Relaxed structures: V3Ni

In V3Ni, one Ni atom in 8 was replaced by Ti or W. All runs used one cell of 32 atoms, in which the atoms and the lattice relaxed.

Ti substituting for Ni in V3Ni (Pm-3n), 1 in 8, relaxed in r2SCAN (VASP):
{"group": "Im-3", "cell": {"a": 9.334}, "sites": [["Ni", "6b", 0, 0, 0.5], ["Ni", "8c", 0.25, 0.25, 0.25], ["Ti", "2a", 0, 0, 0], ["V", "24g", 0, 0.1282, 0.2529], ["V", "24g", 0, 0.377, 0.2512]]}

Ti substituting for Ni in V3Ni (Pm-3n), 1 in 8, relaxed in PBEsol (Quantum ESPRESSO):
{"group": "Im-3", "cell": {"a": 9.264}, "sites": [["Ni", "6b", 0, 0, 0.5], ["Ni", "8c", 0.25, 0.25, 0.25], ["Ti", "2a", 0, 0, 0], ["V", "24g", 0, 0.1281, 0.2529], ["V", "24g", 0, 0.3768, 0.2512]]}

W substituting for Ni in V3Ni (Pm-3n), 1 in 8, relaxed in r2SCAN (VASP):
{"group": "Im-3", "cell": {"a": 9.337}, "sites": [["Ni", "6b", 0, 0, 0.5], ["Ni", "8c", 0.25, 0.25, 0.25], ["V", "24g", 0, 0.1275, 0.2536], ["V", "24g", 0, 0.3766, 0.2511], ["W", "2a", 0, 0, 0]]}

W substituting for Ni in V3Ni (Pm-3n), 1 in 8, relaxed in PBEsol (Quantum ESPRESSO):
{"group": "Im-3", "cell": {"a": 9.27}, "sites": [["Ni", "6b", 0, 0, 0.5], ["Ni", "8c", 0.25, 0.25, 0.25], ["V", "24g", 0, 0.1273, 0.2537], ["V", "24g", 0, 0.3765, 0.251], ["W", "2a", 0, 0, 0]]}
